Ba2AgAuAsP (Cm)

Ba2AgAuAsP was derived from Ba2Ag2AsSb (P-6m2) by replacing Sb by P, then replacing 50% of the Ag by Au in an ordered pattern.

We optimised the atoms and lattice with plane-wave r2SCAN in our DFT code, keeping the symmetry. For comparison we relaxed it with PBEsol (our DFT code) and the machine-learned potential PET-OMat-S.

Computing times, on virtual CPUs of a shared Intel Xeon server
Method | k-points | One run
r2SCAN (our DFT code) | 7×7×7 | 3.6 min on 12 CPUs
r2SCAN (VASP) | 7×7×7 | not given
PBEsol (our DFT code) | 7×7×7 | 2.7 min on 8 CPUs
r2SCAN+SOC (our DFT code) | 7×7×7 | 9.8 min on 8 CPUs
HSE06 (our DFT code) | 7×7×7 | 5.6 min on 16 CPUs
PET-OMat-S | n/a | under 1 s on 1 CPU
One run is the wall time to compute the 12-atom cell from scratch, at fixed geometry with those k-points, plus any analysis of its bands, orbitals and charges, which differs between methods.

The formation energy's elemental references include orthorhombic P. The density of states is a broadened average over interpolated bands, and can be 20% or more from the value at the Fermi level itself.

data_Ba2AgAuAsP
_symmetry_space_group_name_H-M 'Cm'
_symmetry_Int_Tables_number 8
_cell_length_a 19.713
_cell_length_b 4.535
_cell_length_c 7.851
_cell_angle_alpha 90
_cell_angle_beta 113.47
_cell_angle_gamma 90
loop_
_atom_site_label
_atom_site_fract_x
_atom_site_fract_y
_atom_site_fract_z
As1 0.4981 0 0.1648
As2 0.0018 0 0.6683
Au1 0.9996 0 0.3323
Ag1 0.5006 0 0.833
Au2 0.7505 0 0.4181
Ag2 0.2493 0 0.9169
P1 0.2514 0 0.5827
P2 0.7487 0 0.084
Ba1 0.1276 0 0.1317
Ba2 0.6257 0 0.6215
Ba3 0.3735 0 0.3735
Ba4 0.8731 0 0.8732

Property | r2SCAN | PBEsol | PET-OMat-S
Formation energy (eV/atom) | −0.985 | −0.861 | −0.828
Volume per atom (Å³) | 26.83 | 25.76 | 27.48
Bulk modulus (GPa) | n/a | n/a | 52
Density of states within 0.4 eV of E_F (states/eV per atom) | 0.08 | 0.16 | n/a

It has no band gap in r2SCAN.

At 0 K, PET-OMat-S finds no imaginary vibration in a supercell of 48 atoms. Its r2SCAN energy of mixing from Ba2Ag2AsP and Ba2Au2AsP in the P-6m2 structure is +4 meV/atom.